Relaxed structures: SnSSe

Sheets with different numbers of (0001) layers were taken from layered SnSSe, stacked as in the bulk. Each sheet stands free in vacuum, and its atoms and in-plane lattice relaxed.

A sheet of SnSSe (P3m1), 4 layers, relaxed in PBE+D3(BJ) (Quantum ESPRESSO):
12
Lattice="3.7536 0 0 -1.8768 3.2507 0 0 0 33.8006" pbc="T T F"
S 1.877 1.084 6.486
Sn 0 0 7.949
Se 0 2.167 9.567
S 1.877 1.084 12.399
Sn 0 0 13.862
Se 0 2.167 15.479
S 1.877 1.084 18.325
Sn 0 0 19.788
Se 0 2.167 21.404
S 1.877 1.084 24.234
Sn 0 0 25.697
Se 0 2.167 27.316
